Relaxed structures: IrPtCu2Al8

In IrPtCu2Al8, one Al atom in 24 (next to 11 Al, 2 Cu and 2 Ir) was replaced by Si or Sn. All runs used one cell of 36 atoms, in which the atoms and the lattice relaxed.

Si substituting for Al (next to 11 Al, 2 Cu and 2 Ir) in IrPtCu2Al8 (C222), 1 in 24, relaxed in PBE (VASP):
36
Lattice="0 0 8.6461 7.5041 4.3046 0 -7.4947 4.2882 0" pbc="T T T"
Cu 5.004 4.302 0.011
Al 3.725 2.137 0.773
Al -1.221 2.163 0.773
Al 1.257 6.446 0.77
Al -3.726 3.514 2.139
Al -1.264 5.073 2.139
Al 3.687 5.096 2.131
Al -1.173 7.795 2.131
Al 1.225 0.792 2.163
Al 1.279 3.507 2.163
Al 3.724 2.149 3.516
Al -1.22 2.15 3.516
Al 1.257 6.446 3.506
Cu 0.002 0.012 4.337
Cu -2.495 4.294 4.299
Cu 2.502 4.287 4.337
Pt 5.004 4.302 4.269
Pt -4.999 4.303 4.358
Pt 0.009 4.284 4.358
Al -1.243 6.447 5.131
Al 3.757 6.445 5.131
Al 1.252 2.15 5.28
Al -1.256 0.764 6.487
Al -1.303 3.485 6.496
Al 3.76 3.535 6.487
Al -3.687 5.102 6.496
Al 1.301 5.102 6.499
Al 1.213 7.79 6.499
Si 1.252 2.15 7.829
Al -1.228 6.449 7.87
Al 3.742 6.442 7.87
Ir 0.011 0.041 8.635
Cu -5 4.316 8.626
Ir -2.495 4.294 8.638
Cu 0.01 4.271 8.626
Ir 2.494 4.259 8.635

Sn substituting for Al (next to 11 Al, 2 Cu and 2 Ir) in IrPtCu2Al8 (C222), 1 in 24, relaxed in PBE (VASP):
36
Lattice="0 0 8.6617 7.5504 4.3833 0 -7.5091 4.3108 0" pbc="T T T"
Cu -4.996 4.283 0.026
Cu 0.018 4.387 0.026
Ir 2.546 4.416 0.021
Cu 5.041 4.371 0.026
Ir 0.026 8.637 0.021
Al -1.261 2.164 0.818
Al -3.718 6.506 0.818
Al 1.286 6.527 0.815
Al 1.211 0.796 2.152
Al -3.702 3.543 2.156
Al 1.319 3.563 2.152
Al -1.276 5.127 2.156
Al 3.742 5.192 2.159
Al -1.17 7.861 2.159
Al -1.253 2.173 3.537
Al -3.725 6.497 3.537
Al 1.286 6.527 3.55
Cu -0.002 0.005 4.346
Pt -4.995 4.308 4.347
Cu -2.489 4.335 4.328
Pt 0.016 4.362 4.347
Cu 2.533 4.354 4.346
Pt 5.041 4.371 4.3
Al 1.265 2.18 4.951
Al -1.229 6.521 5.147
Al 3.801 6.532 5.147
Al -1.28 0.748 6.518
Al -1.308 3.53 6.508
Al 3.81 3.611 6.518
Al -3.67 5.14 6.508
Al 1.326 5.189 6.512
Al 1.246 7.864 6.512
Sn 1.265 2.18 7.698
Al -3.738 2.161 7.882
Al -1.24 6.508 7.882
Ir -2.489 4.335 8.66
